Relaxed structures from a DFT study of La on Hf's site in HfZrO4 (Cmmm)

They can include metastable forms and reference structures, such as a clean host or a free molecule. Learned potentials proposed many of the starting structures, and made any amorphous part.

A periodic cell (Hf11LaO48Zr12, charge -1), relaxed in r2SCAN:
72
Lattice="6.855 -6.8707 0 -6.855 -6.8707 0 0 0 -9.7154" pbc="T T T"
Zr -0.001 -10.318 -8.08
O -3.415 -8.976 -8.09
O 3.41 -8.975 -8.09
O -0.006 -8.198 -8.082
Zr -3.374 -6.858 -8.088
Zr 3.357 -6.856 -8.089
O 0.001 -5.574 -8.102
O -3.406 -4.742 -8.104
O 3.39 -4.742 -8.102
Zr -0.001 -3.477 -8.07
O 0 -12.338 -7.89
O 0.004 -1.458 -7.804
O -1.36 -10.254 -6.465
O 1.354 -10.251 -6.463
Hf 3.424 -10.303 -6.473
O -4.752 -6.854 -6.484
Hf -0.005 -6.87 -6.465
O 4.746 -6.855 -6.491
O -1.363 -3.521 -6.462
O 1.356 -3.521 -6.455
Hf 3.423 -3.43 -6.473
Hf -0.002 -13.729 -6.434
O -2.067 -6.867 -6.447
O 2.059 -6.867 -6.441
O -0.005 -12.386 -4.859
Zr -0.005 -10.287 -4.857
O -3.471 -8.977 -4.86
O 3.471 -8.977 -4.86
O -0.006 -8.192 -4.859
Zr -3.446 -6.862 -4.858
Zr 3.448 -6.863 -4.86
O -0.009 -5.557 -4.859
O -3.47 -4.753 -4.859
O 3.47 -4.753 -4.86
Zr -0.007 -3.444 -4.86
O -0.009 -1.348 -4.859
Hf -0.002 -13.731 -3.284
O -1.361 -10.254 -3.253
O 1.356 -10.249 -3.256
O -2.066 -6.865 -3.271
Hf -0.004 -6.873 -3.253
O 2.059 -6.865 -3.277
O -1.362 -3.522 -3.257
O 1.355 -3.521 -3.263
Hf 3.426 -10.302 -3.247
O -4.753 -6.857 -3.235
O 4.746 -6.854 -3.228
Hf 3.423 -3.43 -3.246
O 0 -1.459 -1.916
O 0.004 -12.336 -1.829
Zr 0 -10.319 -1.64
O -3.415 -8.977 -1.627
O 3.412 -8.976 -1.629
O -0.005 -8.198 -1.637
Zr -3.373 -6.857 -1.63
Zr 3.358 -6.857 -1.631
O 0.001 -5.574 -1.617
O -3.407 -4.741 -1.614
O 3.391 -4.74 -1.616
Zr 0 -3.477 -1.646
Hf -3.429 -10.289 0
O -1.348 -10.332 -0.003
O 1.343 -10.323 -0.002
Hf 3.425 -10.287 0
O -4.578 -6.859 -0.001
O -2.036 -6.869 -0.002
Hf -0.007 -6.913 -0.002
O 2.022 -6.883 -0.002
O 4.561 -6.841 -0.002
O -1.338 -3.359 0
O 1.333 -3.362 -0.001
La -0.013 -0.126 -0.004

A periodic cell (Hf11LaO48Zr12, charge +1), relaxed in r2SCAN:
72
Lattice="6.855 -6.8707 0 -6.855 -6.8707 0 0 0 -9.7154" pbc="T T T"
O -1.326 -10.35 -9.692
Hf 3.462 -10.235 -9.708
O -2.21 -6.89 -9.71
O 4.52 -6.729 -9.709
O -5.225 -6.204 -8.908
O 0.492 -12.5 -8.154
Zr 0.069 -10.235 -8.112
O -3.458 -8.909 -8.109
O 3.41 -8.92 -8.086
O -0.024 -8.219 -8.078
Zr 3.272 -6.807 -8.109
O -0.061 -5.631 -8.135
O -3.251 -4.672 -8.098
O 3.335 -4.702 -8.117
Zr 0.025 -3.562 -8.06
Zr -3.38 -6.786 -7.997
O 0.017 -1.542 -7.757
O -1.321 -10.407 -6.561
O 4.785 -6.774 -6.576
Hf -3.424 -10.279 -6.486
O 1.373 -10.281 -6.477
Hf 3.466 -10.259 -6.471
O -4.769 -6.874 -6.414
Hf 0.001 -6.859 -6.447
O -2.095 -6.826 -6.447
O 2.052 -6.847 -6.417
O 1.369 -3.573 -6.448
O -1.333 -3.535 -6.447
Hf 0.001 -0.094 -6.411
O 0.003 -12.42 -4.898
Zr -0.004 -10.334 -4.878
O -3.424 -8.955 -4.87
O 3.513 -8.94 -4.853
O -0.05 -8.232 -4.895
Zr -3.483 -6.824 -4.877
Zr 3.521 -6.822 -4.883
O -3.459 -4.725 -4.859
O 3.497 -4.726 -4.868
Zr -0.006 -3.485 -4.851
O 0 -1.361 -4.874
O -0.028 -5.602 -4.843
Hf 0.006 -13.704 -3.282
Hf -3.418 -10.276 -3.258
O 1.353 -10.286 -3.267
Hf 0.057 -6.96 -3.268
O -2.048 -6.87 -3.289
O 2.078 -6.865 -3.315
O -1.357 -3.565 -3.252
O 1.381 -3.595 -3.288
O -1.343 -10.31 -3.244
Hf 3.441 -10.261 -3.245
O -4.73 -6.81 -3.215
O 4.761 -6.819 -3.21
O 0.084 -1.546 -2.061
Zr -3.254 -6.81 -1.777
O 0.033 -12.449 -1.72
Zr 0.046 -3.571 -1.682
Zr 0.017 -10.426 -1.634
O -3.487 -8.899 -1.607
O 3.45 -8.933 -1.635
O -0.066 -8.252 -1.645
Zr 3.326 -6.807 -1.641
O -0.074 -5.645 -1.625
O -3.422 -4.739 -1.578
O 3.383 -4.698 -1.619
La -0.21 -0.538 -0.076
Hf -3.411 -10.258 0
O 1.379 -10.255 -0.018
Hf -0.082 -6.972 -0.034
O 1.948 -6.885 -0.03
O 1.333 -3.353 -0.01
O -1.284 -3.226 -0.033

A periodic cell (Hf11LaO48Zr12, charge -1), relaxed in r2SCAN:
72
Lattice="6.855 -6.8707 0 -6.855 -6.8707 0 0 0 -9.7154" pbc="T T T"
Zr 0 -10.296 -8.082
O -3.409 -8.99 -8.098
O 3.409 -8.99 -8.097
O 0.003 -8.186 -8.093
Zr -3.369 -6.875 -8.088
Zr 3.367 -6.872 -8.093
O 0.003 -5.561 -8.094
O -3.406 -4.756 -8.098
O 3.412 -4.757 -8.098
Zr 0 -3.451 -8.079
O -0.002 -12.319 -7.858
O 0.004 -1.429 -7.855
O -1.356 -10.242 -6.463
O 1.359 -10.244 -6.464
O -4.75 -6.872 -6.489
Hf 0.001 -6.872 -6.471
O 4.753 -6.874 -6.489
O -1.356 -3.504 -6.463
O 1.359 -3.506 -6.463
Hf -3.427 -3.44 -6.476
Hf 3.429 -3.439 -6.475
O -2.062 -6.873 -6.445
O 2.065 -6.873 -6.447
Hf 6.853 -6.87 -6.43
O 0.002 -12.387 -4.86
Zr 0.002 -10.291 -4.861
O -3.468 -8.987 -4.86
O 3.469 -8.986 -4.861
O 0.003 -8.188 -4.86
Zr -3.448 -6.873 -4.859
Zr 3.448 -6.874 -4.86
O 0.003 -5.558 -4.859
O -3.467 -4.761 -4.86
O 3.469 -4.76 -4.86
Zr 0.003 -3.455 -4.859
O 0.003 -1.358 -4.861
O -1.356 -10.243 -3.257
O 1.359 -10.243 -3.257
Hf -6.852 -6.872 -3.289
O -2.062 -6.874 -3.275
O 2.065 -6.873 -3.273
O -1.357 -3.504 -3.258
O 1.359 -3.504 -3.255
O -4.749 -6.874 -3.231
Hf 0.002 -6.874 -3.249
O 4.752 -6.873 -3.233
Hf -3.426 -3.437 -3.245
Hf 3.429 -3.438 -3.245
O 0.001 -12.32 -1.862
O -0.002 -1.428 -1.866
Zr 0 -10.295 -1.641
O -3.408 -8.99 -1.622
O 3.409 -8.991 -1.623
O 0.002 -8.187 -1.627
Zr -3.361 -6.872 -1.627
Zr 3.373 -6.873 -1.629
O -0.002 -5.56 -1.627
O -3.406 -4.757 -1.623
O 3.411 -4.756 -1.621
Zr 0.001 -3.453 -1.639
O 1.343 -10.353 -0.001
O -1.341 -10.35 -0.003
O -4.578 -6.871 -0.003
O -2.028 -6.875 -0.002
Hf 0.002 -6.874 -0.002
O 2.032 -6.871 -0.003
O 4.583 -6.879 -0.002
Hf -3.428 -3.438 -0.002
O -1.341 -3.393 -0.001
O 1.343 -3.393 -0.004
Hf 3.428 -3.438 -0.002
La 0.003 -0.005 -0.002

A periodic cell (Hf23LaO96Zr24, charge -1), relaxed in r2SCAN:
144
Lattice="-13.71 0 0 -6.855 -6.8707 9.7154 -6.855 6.8707 9.7154" pbc="T T T"
Zr -10.233 -0.001 1.632
Zr -3.482 -0.001 1.632
O -15.814 -0.001 3.252
Hf -13.711 -0.001 3.332
O -11.608 -0.001 3.253
O -8.92 -0.006 3.277
Hf -6.856 -0.006 3.251
O -4.792 -0.006 3.278
Zr -6.856 3.419 4.849
O -17.116 -2.12 4.853
O -10.305 -2.12 4.853
O -13.711 -1.348 4.945
O -6.857 -1.331 4.858
Zr -17.126 -0.006 4.863
Zr -10.294 -0.006 4.863
O -13.711 1.33 4.946
O -6.857 1.308 4.86
O -17.117 2.106 4.854
O -10.304 2.106 4.854
Zr -13.711 3.435 4.866
O -5.499 3.35 6.449
O -8.212 3.351 6.45
O -15.059 -3.458 6.487
O -12.363 -3.457 6.486
Hf -17.142 -3.436 6.474
Hf -10.279 -3.436 6.474
O -8.21 -3.399 6.453
O -5.502 -3.398 6.452
O -15.795 -0.006 6.499
Hf -13.711 -0.01 6.52
O -11.626 -0.006 6.499
O -8.936 -0.008 6.484
Hf -6.856 -0.016 6.48
O -4.776 -0.008 6.483
Hf -17.143 3.421 6.475
O -15.06 3.437 6.488
O -12.361 3.438 6.488
Hf -10.279 3.421 6.475
O -6.854 5.419 7.78
O -6.854 -5.489 7.853
O -13.711 -5.559 8.089
O -17.125 -4.76 8.083
O -10.299 -4.76 8.083
Zr -13.71 -3.457 8.098
Zr -6.855 -3.471 8.078
O -17.146 -2.121 8.107
O -10.276 -2.121 8.107
O -13.711 -1.342 8.12
O -6.856 -1.34 8.093
Zr -17.147 -0.006 8.1
Zr -10.275 -0.006 8.1
O -13.711 1.326 8.121
O -6.856 1.293 8.108
O -17.152 2.11 8.114
O -10.27 2.11 8.114
Zr -13.71 3.44 8.097
Zr -6.855 3.401 8.068
O -17.132 4.753 8.081
O -10.29 4.753 8.081
O -13.711 5.541 8.087
O -18.29 -6.859 9.715
O -9.134 -6.856 9.716
O -19.225 -3.502 9.716
Hf -17.143 -3.456 9.716
O -15.06 -3.461 9.715
O -12.362 -3.461 9.716
Hf -10.279 -3.456 9.716
O -8.196 -3.504 9.715
O -18.489 -0.016 9.716
O -15.795 -0.007 9.716
Hf -13.711 -0.008 9.716
O -11.626 -0.007 9.716
O -8.933 -0.016 9.716
Hf -6.856 -0.044 9.716
O -19.233 3.518 9.716
Hf -17.142 3.453 9.715
O -15.062 3.45 9.715
O -12.36 3.45 9.716
Hf -10.279 3.453 9.715
O -8.188 3.521 9.716
La -6.858 6.747 9.714
O -15.745 6.86 9.716
Hf -13.712 6.859 9.716
O -11.679 6.859 9.715
O -13.71 -5.559 11.342
O -17.124 -4.76 11.348
O -10.299 -4.76 11.349
Zr -13.71 -3.457 11.333
O -17.146 -2.121 11.324
O -10.275 -2.121 11.324
O -20.566 -1.34 11.338
O -13.711 -1.342 11.311
Zr -17.146 -0.006 11.331
Zr -10.275 -0.006 11.331
O -20.566 1.293 11.323
O -13.711 1.326 11.31
O -17.152 2.11 11.317
O -10.269 2.11 11.317
Zr -13.711 3.44 11.334
O -13.711 5.541 11.344
Zr -20.566 -3.471 11.353
Zr -20.566 3.401 11.363
O -17.133 4.753 11.35
O -10.29 4.753 11.35
O -20.565 -5.49 11.578
O -20.564 5.42 11.651
O -15.059 -3.458 12.944
O -12.362 -3.457 12.945
O -22.646 -0.008 12.947
O -18.486 -0.008 12.947
O -15.795 -0.006 12.932
Hf -13.71 -0.01 12.911
O -11.626 -0.006 12.932
O -15.06 3.438 12.943
O -12.362 3.438 12.944
O -21.92 -3.399 12.978
O -19.212 -3.399 12.979
Hf -17.142 -3.436 12.957
Hf -10.28 -3.435 12.957
Hf -20.565 -0.016 12.951
O -21.922 3.351 12.981
O -19.209 3.351 12.982
Hf -17.143 3.421 12.956
Hf -10.279 3.421 12.956
O -13.712 -1.348 14.486
O -13.711 1.33 14.486
O -17.116 -2.12 14.578
O -10.305 -2.12 14.579
O -20.566 -1.331 14.573
Zr -17.126 -0.006 14.568
Zr -10.294 -0.005 14.568
O -20.567 1.308 14.571
O -17.116 2.106 14.577
O -10.304 2.106 14.577
Zr -20.566 3.419 14.582
Zr -13.711 3.435 14.566
Hf -13.711 -0.001 16.1
O -22.63 -0.006 16.154
Hf -20.566 -0.006 16.18
O -18.502 -0.006 16.153
O -15.814 -0.001 16.179
O -11.608 -0.001 16.177
Zr -23.942 -0.001 17.799
Zr -17.192 -0.001 17.799

A periodic cell (Hf23LaO96Zr24, charge +1), relaxed in r2SCAN:
144
Lattice="-13.71 0 0 -6.855 -6.8707 9.7154 -6.855 6.8707 9.7154" pbc="T T T"
Zr -3.564 0.007 1.625
Zr -10.252 0.058 1.772
O -15.778 0.063 3.191
O -8.951 0.016 3.308
Hf -6.861 -0.005 3.257
O -4.804 -0.011 3.302
Hf -13.696 -0.114 3.386
O -11.617 -0.023 3.38
O -17.096 -2.119 4.848
O -6.88 -1.355 4.842
Zr -6.846 3.41 4.845
O -10.288 -2.112 4.872
Zr -17.088 0.001 4.859
Zr -10.285 0.013 4.944
O -13.711 1.294 4.937
O -6.874 1.281 4.865
O -17.096 2.106 4.865
O -10.294 2.121 4.868
Zr -13.706 3.387 4.862
O -13.724 -1.373 4.956
O -5.508 -3.444 6.45
O -8.205 3.314 6.449
O -5.482 3.28 6.432
O -15.069 -3.488 6.495
O -12.365 -3.481 6.483
O -8.199 -3.472 6.473
Hf -17.15 -3.426 6.473
Hf -10.275 -3.434 6.478
Hf -6.838 -0.079 6.467
O -15.786 -0.001 6.5
Hf -13.712 -0.009 6.549
O -11.631 -0.001 6.536
O -8.919 -0.02 6.526
O -4.758 -0.021 6.46
Hf -17.142 3.425 6.471
O -15.062 3.432 6.485
O -12.365 3.429 6.488
Hf -10.267 3.429 6.487
O -6.785 5.322 7.652
O -6.808 -5.613 7.961
Zr -6.833 3.294 8.036
O -13.796 -5.59 8.086
O -17.171 -4.787 8.106
O -10.321 -4.758 8.085
Zr -6.841 -3.585 8.089
Zr -13.701 -3.466 8.1
O -17.123 -2.122 8.1
O -10.266 -2.124 8.114
O -13.713 -1.351 8.119
O -6.845 -1.403 8.082
Zr -17.143 -0.001 8.095
Zr -10.269 -0.008 8.122
O -6.838 1.229 8.111
O -13.719 1.318 8.128
O -17.15 2.132 8.119
O -10.253 2.117 8.132
Zr -13.715 3.425 8.099
O -17.216 4.817 8.096
O -10.285 4.773 8.089
O -13.798 5.534 8.094
La -7.036 6.329 9.65
O -9.176 -6.786 9.73
O -8.173 -3.553 9.75
O -19.197 -3.45 9.714
O -12.356 -3.471 9.714
Hf -10.266 -3.459 9.718
Hf -17.113 -3.438 9.735
O -15.045 -3.448 9.706
Hf -6.838 -0.114 9.681
O -18.484 -0.025 9.708
O -15.8 -0.004 9.716
Hf -13.72 -0.021 9.723
O -11.627 -0.013 9.721
O -8.912 -0.042 9.715
O -19.251 3.534 9.713
Hf -17.145 3.475 9.721
O -15.074 3.463 9.712
O -12.363 3.461 9.713
Hf -10.282 3.464 9.717
O -8.163 3.612 9.699
Hf -13.813 6.848 9.724
O -11.767 6.844 9.706
O -15.966 6.861 9.722
O -18.956 -6.215 10.582
O -20.099 -5.661 11.335
O -13.773 -5.575 11.334
O -10.354 -4.768 11.341
Zr -13.702 -3.463 11.331
Zr -20.5 -3.4 11.329
O -17.156 -2.096 11.333
O -10.246 -2.127 11.333
O -13.714 -1.352 11.307
Zr -17.158 0.018 11.326
Zr -10.257 -0.009 11.302
O -20.569 1.235 11.304
O -13.725 1.319 11.302
O -17.166 2.14 11.315
O -10.246 2.112 11.301
Zr -13.719 3.428 11.333
O -17.211 4.812 11.336
O -13.777 5.543 11.342
O -16.991 -4.709 11.389
O -20.545 -1.381 11.351
Zr -20.56 3.303 11.382
O -10.289 4.765 11.356
O -20.564 5.33 11.719
O -21.874 -3.577 12.904
O -12.348 -3.49 12.939
Hf -10.269 -3.461 12.946
O -22.644 -0.016 12.935
O -15.799 -0.002 12.925
Hf -13.732 -0.024 12.901
O -11.64 -0.001 12.883
O -15.075 3.435 12.935
O -12.367 3.43 12.938
O -19.198 -3.436 12.977
Hf -17.109 -3.402 12.977
O -15.036 -3.427 12.957
Hf -20.56 -0.024 12.971
O -18.487 -0.007 12.959
O -21.926 3.297 12.987
O -19.217 3.302 13
Hf -10.282 3.415 12.951
Hf -17.155 3.452 12.962
O -13.689 -1.352 14.472
Zr -10.351 -0.005 14.47
O -13.708 1.314 14.474
O -17.101 -2.099 14.603
O -10.285 -2.122 14.556
O -20.585 -1.367 14.56
Zr -17.099 0.012 14.561
O -20.574 1.27 14.584
O -17.114 2.116 14.568
O -10.313 2.098 14.571
Zr -20.585 3.367 14.596
Zr -13.725 3.415 14.56
O -22.629 -0.013 16.092
O -18.509 -0.007 16.145
Hf -13.713 0.003 16.092
Hf -20.527 -0.05 16.181
O -15.814 0.013 16.207
O -11.587 0.015 16.157
Zr -23.828 0.028 17.612
Zr -17.24 0.021 17.803

A periodic cell (Hf23LaO96Zr24, charge -1), relaxed in r2SCAN:
144
Lattice="-13.71 0 0 -6.855 -6.8707 9.7154 -6.855 6.8707 9.7154" pbc="T T T"
O -8.888 0 0.001
Hf -6.855 0 0
O -4.822 0.001 0
O -2.277 -0.001 0
Zr -10.23 0 1.631
Zr -3.482 0 1.63
O -15.813 0 3.248
O -11.608 0.001 3.247
Hf -6.856 0 3.249
Hf -13.711 0.001 3.327
O -8.92 0 3.275
O -4.791 0 3.275
Zr -6.855 -3.427 4.852
O -17.118 -2.113 4.853
O -10.303 -2.113 4.853
O -13.71 -1.341 4.936
O -6.855 -1.32 4.858
Zr -17.126 0 4.86
Zr -10.296 0 4.86
O -13.71 1.341 4.936
O -6.855 1.319 4.858
O -17.118 2.113 4.853
O -10.303 2.113 4.853
Zr -6.855 3.427 4.852
Hf -17.141 -3.428 6.475
O -15.058 -3.446 6.486
O -12.363 -3.447 6.486
Hf -10.28 -3.428 6.474
O -8.211 -3.376 6.453
O -5.499 -3.376 6.453
O -15.796 0 6.497
Hf -13.71 0 6.508
O -11.625 0.001 6.498
O -8.937 0 6.482
Hf -6.856 0 6.479
O -4.774 0 6.482
Hf -17.141 3.428 6.475
O -15.058 3.446 6.486
O -12.363 3.446 6.486
Hf -10.28 3.428 6.475
O -8.212 3.375 6.453
O -5.499 3.375 6.453
O -6.856 -5.454 7.823
O -6.856 5.452 7.821
O -13.711 -5.549 8.089
O -17.126 -4.757 8.083
O -10.293 -4.757 8.083
Zr -13.711 -3.446 8.098
Zr -6.856 -3.436 8.073
O -17.148 -2.115 8.11
O -10.273 -2.115 8.109
O -13.71 -1.329 8.115
O -6.855 -1.317 8.1
Zr -17.146 0 8.101
Zr -10.275 0 8.101
O -13.711 1.33 8.115
O -6.856 1.316 8.1
O -17.148 2.115 8.11
O -10.272 2.115 8.11
Zr -13.71 3.446 8.098
Zr -6.855 3.434 8.073
O -17.127 4.757 8.083
O -10.294 4.757 8.083
O -13.71 5.549 8.089
O -18.288 -6.869 9.715
O -19.228 -3.509 9.716
Hf -17.142 -3.453 9.716
O -15.06 -3.452 9.715
O -12.361 -3.452 9.716
Hf -10.279 -3.453 9.715
O -8.192 -3.507 9.715
O -18.489 0 9.715
O -15.794 0 9.715
Hf -13.71 0 9.716
O -11.627 0 9.716
O -8.932 -0.001 9.716
Hf -6.855 -0.001 9.716
O -19.229 3.509 9.715
Hf -17.142 3.453 9.715
O -15.06 3.453 9.716
O -12.361 3.452 9.716
Hf -10.279 3.454 9.715
O -8.192 3.509 9.716
La -6.854 6.867 9.715
O -13.71 -5.549 11.342
O -17.127 -4.757 11.348
O -10.293 -4.757 11.348
Zr -13.71 -3.446 11.333
O -17.148 -2.115 11.321
O -10.273 -2.115 11.322
O -20.565 -1.317 11.331
O -13.71 -1.329 11.316
Zr -17.146 0 11.33
Zr -10.274 0 11.33
O -20.565 1.316 11.331
O -13.711 1.329 11.316
O -17.148 2.116 11.321
O -10.272 2.115 11.321
Zr -13.71 3.446 11.333
O -17.128 4.757 11.348
O -10.294 4.757 11.348
O -13.71 5.549 11.342
Zr -20.566 -3.436 11.357
Zr -20.566 3.434 11.358
O -20.567 -5.454 11.608
O -20.565 5.453 11.61
O -15.058 -3.446 12.945
O -12.363 -3.447 12.945
O -22.646 0 12.949
O -18.484 0 12.949
O -15.796 0 12.934
Hf -13.71 0 12.923
O -11.625 0 12.933
O -15.058 3.447 12.945
O -12.363 3.446 12.945
O -21.922 -3.375 12.978
O -19.209 -3.376 12.978
Hf -17.141 -3.428 12.956
Hf -10.28 -3.428 12.957
Hf -20.565 0 12.952
O -21.922 3.376 12.978
O -19.209 3.375 12.978
Hf -17.141 3.428 12.956
Hf -10.28 3.428 12.956
O -13.71 -1.341 14.495
O -13.711 1.341 14.495
Zr -20.565 -3.426 14.579
O -17.118 -2.113 14.578
O -10.303 -2.113 14.578
O -20.565 -1.319 14.573
Zr -17.126 0 14.571
Zr -10.295 0 14.571
O -20.565 1.32 14.573
O -17.118 2.113 14.578
O -10.303 2.113 14.578
Zr -20.565 3.427 14.579
Hf -13.709 0 16.104
O -22.629 0 16.156
Hf -20.565 0 16.182
O -18.501 0 16.157
O -15.813 0 16.183
O -11.607 0 16.183
Zr -23.938 0 17.801
Zr -17.189 0 17.799

A periodic cell (Hf11LaO48Zr12, charge +1), relaxed in HSE06:
72
Lattice="6.855 -6.8707 0 -6.855 -6.8707 0 0 0 -9.7154" pbc="T T T"
O -1.316 -10.351 -9.692
Hf 3.461 -10.237 -9.711
O -2.232 -6.886 -9.71
O 4.515 -6.739 -9.708
O -5.238 -6.198 -8.9
O 0.5 -12.507 -8.165
Zr 0.07 -10.234 -8.116
O -3.464 -8.902 -8.109
O 3.41 -8.915 -8.088
O -0.028 -8.226 -8.081
Zr 3.278 -6.809 -8.112
O -0.059 -5.622 -8.134
O -3.255 -4.681 -8.093
O 3.338 -4.71 -8.116
Zr 0.028 -3.559 -8.062
Zr -3.384 -6.783 -7.994
O 0.018 -1.547 -7.764
O -1.308 -10.402 -6.559
O 4.771 -6.781 -6.568
Hf -3.424 -10.278 -6.488
O 1.359 -10.282 -6.48
Hf 3.466 -10.257 -6.47
O -2.108 -6.83 -6.452
O -4.756 -6.87 -6.408
Hf 0.004 -6.859 -6.448
O 2.066 -6.849 -6.423
O 1.358 -3.573 -6.449
O -1.321 -3.534 -6.449
Hf 0 -0.097 -6.41
O 0.005 -12.413 -4.897
Zr -0.003 -10.333 -4.877
O -3.426 -8.95 -4.869
O 3.508 -8.932 -4.852
O -0.044 -8.237 -4.895
Zr -3.478 -6.825 -4.873
Zr 3.516 -6.821 -4.879
O -3.457 -4.732 -4.859
O 3.494 -4.734 -4.868
Zr -0.005 -3.487 -4.855
O 0.003 -1.369 -4.873
O -0.024 -5.597 -4.846
Hf 0.007 -13.7 -3.276
Hf -3.419 -10.276 -3.256
O 1.34 -10.285 -3.265
Hf 0.063 -6.96 -3.267
O -2.055 -6.868 -3.288
O 2.091 -6.865 -3.307
O -1.345 -3.559 -3.257
O 1.367 -3.593 -3.289
O -1.332 -10.313 -3.246
Hf 3.439 -10.262 -3.245
O -4.717 -6.814 -3.219
O 4.75 -6.82 -3.214
O 0.083 -1.546 -2.048
Zr -3.249 -6.812 -1.784
O 0.03 -12.439 -1.715
Zr 0.043 -3.565 -1.685
Zr 0.014 -10.425 -1.634
O -3.484 -8.894 -1.609
O 3.452 -8.929 -1.636
O -0.07 -8.254 -1.643
Zr 3.334 -6.809 -1.636
O -0.073 -5.635 -1.624
O -3.424 -4.748 -1.584
O 3.384 -4.708 -1.621
La -0.212 -0.53 -0.072
Hf -3.412 -10.258 -0.002
O 1.367 -10.251 -0.02
Hf -0.077 -6.967 -0.035
O 1.961 -6.883 -0.029
O 1.321 -3.354 -0.013
O -1.274 -3.236 -0.032

A periodic cell (Hf11LaO48Zr12, charge -1), relaxed in HSE06:
72
Lattice="6.855 -6.8707 0 -6.855 -6.8707 0 0 0 -9.7154" pbc="T T T"
Zr -0.003 -10.32 -8.081
O -3.415 -8.971 -8.092
O 3.41 -8.97 -8.092
O -0.006 -8.205 -8.084
Zr -3.377 -6.859 -8.09
Zr 3.364 -6.858 -8.091
O 0 -5.564 -8.103
O 3.393 -4.75 -8.102
O -3.405 -4.75 -8.103
Zr -0.002 -3.471 -8.073
O -0.001 -12.336 -7.903
O 0 -1.455 -7.823
O -1.348 -10.256 -6.465
O 1.342 -10.254 -6.464
Hf 3.425 -10.301 -6.474
O -4.742 -6.857 -6.485
Hf -0.004 -6.871 -6.469
O 4.735 -6.857 -6.489
O -1.35 -3.516 -6.462
O 1.343 -3.515 -6.458
Hf 3.423 -3.43 -6.474
Hf -0.003 -13.73 -6.435
O -2.079 -6.866 -6.449
O 2.072 -6.867 -6.445
O -0.004 -12.378 -4.859
Zr -0.005 -10.287 -4.858
O -3.472 -8.971 -4.859
O 3.469 -8.971 -4.859
O -0.006 -8.197 -4.859
Zr -3.448 -6.863 -4.859
Zr 3.446 -6.863 -4.86
O -0.006 -5.552 -4.859
O -3.471 -4.759 -4.859
O 3.467 -4.76 -4.859
Zr -0.005 -3.445 -4.86
O -0.007 -1.356 -4.859
Hf -0.003 -13.731 -3.283
O -1.349 -10.256 -3.253
O 1.342 -10.253 -3.255
O -2.079 -6.865 -3.269
O 2.072 -6.867 -3.273
O -1.349 -3.516 -3.257
O 1.343 -3.516 -3.261
Hf 3.426 -10.301 -3.245
O -4.742 -6.858 -3.234
Hf -0.004 -6.872 -3.25
O 4.735 -6.856 -3.229
Hf 3.423 -3.431 -3.245
O -0.001 -1.456 -1.895
O 0.002 -12.335 -1.816
Zr -0.002 -10.321 -1.638
O -3.416 -8.971 -1.627
O 3.411 -8.97 -1.627
O -0.005 -8.205 -1.634
Zr -3.377 -6.859 -1.628
Zr 3.364 -6.859 -1.628
O -0.001 -5.564 -1.616
O -3.406 -4.75 -1.616
O 3.393 -4.75 -1.617
Zr -0.001 -3.471 -1.645
Hf -3.429 -10.29 -0.001
O -1.337 -10.333 -0.002
O 1.331 -10.328 -0.001
Hf 3.424 -10.289 -0.001
O -4.577 -6.856 -0.001
O -2.047 -6.872 -0.002
Hf -0.006 -6.912 -0.001
O 2.036 -6.88 -0.002
O 4.565 -6.846 -0.002
O -1.328 -3.364 -0.001
O 1.323 -3.365 -0.001
La -0.008 -0.117 -0.004

A periodic cell (Hf11LaO48Zr12, net moment 1 μB), relaxed in HSE06:
72
Lattice="6.855 -6.8707 0 -6.855 -6.8707 0 0 0 -9.7154" pbc="T T T"
Hf -3.436 -10.274 -9.713
Hf 3.429 -10.274 -9.714
O -2.048 -6.874 -9.708
Hf -0.004 -6.887 -9.681
O 2.041 -6.874 -9.708
O -1.317 -3.329 -9.713
O 1.309 -3.329 -9.712
La -0.004 -0.329 -9.709
Zr -0.004 -10.364 -8.089
O -3.423 -8.952 -8.09
O 3.415 -8.952 -8.09
O -0.003 -8.23 -8.097
Zr -3.39 -6.835 -8.088
Zr 3.383 -6.836 -8.088
O -0.004 -5.584 -8.079
O -3.399 -4.732 -8.1
O 3.392 -4.732 -8.1
Zr -0.004 -3.506 -8.056
O -0.004 -12.379 -7.983
O -0.005 -1.488 -7.773
Hf -0.003 -13.695 -6.467
Hf -3.431 -10.281 -6.471
O -1.338 -10.275 -6.464
O 1.331 -10.275 -6.464
Hf 3.424 -10.281 -6.471
Hf -0.004 -6.94 -6.467
O -4.746 -6.839 -6.483
O 4.739 -6.839 -6.483
O -1.354 -3.534 -6.457
O 1.347 -3.532 -6.457
O -2.085 -6.874 -6.441
O 2.078 -6.874 -6.441
O -0.003 -12.401 -4.857
Zr -0.004 -10.32 -4.851
Zr -3.448 -6.844 -4.858
Zr 3.44 -6.843 -4.858
O -0.003 -5.573 -4.886
O -3.481 -4.749 -4.858
O 3.474 -4.748 -4.858
Zr -0.004 -3.486 -4.871
O -0.004 -1.383 -4.907
O -3.479 -8.957 -4.843
O 3.472 -8.957 -4.843
O -0.005 -8.219 -4.828
Hf -0.003 -0.111 -3.37
O -2.082 -6.85 -3.269
Hf -0.003 -6.83 -3.27
O 2.075 -6.85 -3.269
O -1.346 -3.54 -3.266
O 1.34 -3.542 -3.267
O -1.34 -10.293 -3.219
O 1.333 -10.291 -3.219
O -4.777 -6.814 -3.201
O 4.771 -6.814 -3.202
Hf -3.421 -3.43 -3.238
Hf 3.414 -3.43 -3.238
O -0.002 -1.499 -1.941
O -0.007 -12.339 -1.828
Zr -0.003 -3.512 -1.651
Zr -0.004 -10.148 -1.623
O -3.418 -8.954 -1.629
O 3.41 -8.954 -1.629
O -0.004 -8.159 -1.636
Zr -3.366 -6.843 -1.614
Zr 3.358 -6.843 -1.613
O -0.004 -5.569 -1.602
O -3.378 -4.737 -1.605
O 3.371 -4.737 -1.605
O -1.336 -10.321 -0.022
O 1.329 -10.324 -0.023
O -4.602 -6.807 -0.008
O 4.595 -6.808 -0.008
